Ti2IrGe5 (C222)

Ti2IrGe5 was modelled from Ti2IrAl5 (C222; itself made from TiAl3 by substitution) by replacing Al by Ge.

Method
Our DFT code relaxed the cell in r2SCAN, with our DFT code's soft PAW datasets, plane waves to 500 eV, Gaussian smearing of 0.1 eV. That geometry also served for the hybrid HSE06 (our DFT code). A copy was also relaxed with PBEsol (our DFT code).

Computing times, on virtual CPUs of a shared AMD EPYC server
Method | k-points | One run
r2SCAN (our DFT code) | 9×9×7 | 1.9 min on 1 CPU
PBEsol (our DFT code) | 9×9×7 | 79 s on 1 CPU
rSCAN (VASP) | 9×9×7 | not given
TM (VASP) | 9×9×7 | not given
HSE06 (our DFT code) | 7×7×6 | 88 s on 6 CPUs
HISS+SOC (our DFT code) | 7×7×6 | 5.5 min on 16 CPUs
One run is the wall time to compute the 8-atom cell from scratch, at fixed geometry with those k-points, plus any analysis of its bands, orbitals and charges, which differs between methods.

A machine-learned potential finds that this structure, once disturbed, distorts and gains at least 7 meV per atom. HSE06 tends to make a metal's bands too wide and its moments too large, so a GGA is often nearer to measurement. The density of states is a broadened average over interpolated bands, and can be 20% or more from the value at the Fermi level itself.

Structure
The crystal is orthorhombic (C222). Its primitive cell in extended XYZ format, in Å:
8
Lattice="2.5336 -4.2482 0 2.5336 4.2482 0 0 0 5.7763" pbc="T T T"
Ge 1.267 -2.124 4.017
Ge 0 0 0
Ge 2.534 0 0
Ge 1.267 2.124 1.759
Ge 0 0 2.888
Ti 1.267 2.124 4.743
Ti 1.267 -2.124 1.033
Ir 2.534 0 2.888

Properties
Property | Method and value
Formation energy (eV/atom) | r2SCAN gives −0.253, PBEsol gives −0.369
Volume per atom (Å³) | r2SCAN gives 15.54, PBEsol gives 15.21
Bulk modulus (GPa) | PBEsol gives 142
Density of states at E_F (states/eV per atom) | r2SCAN gives 0.46, HSE06 gives 0.35, PBEsol gives 0.51
Shear modulus (GPa) | PBEsol gives 59

It has no band gap in r2SCAN, and the states at the Fermi level are mainly Ti d and Ge p. It has none in HSE06 or HISS+SOC either. The machine-learned potential PET-OMat-S disagrees on the shear modulus, giving 38 GPa.

Stability
At 0 K, PBEsol finds no imaginary vibration at the zone centre, though the machine-learned potential PET-OMat-S finds it unstable, with imaginary vibration in a supercell of 64 atoms (down to 50i cm⁻¹).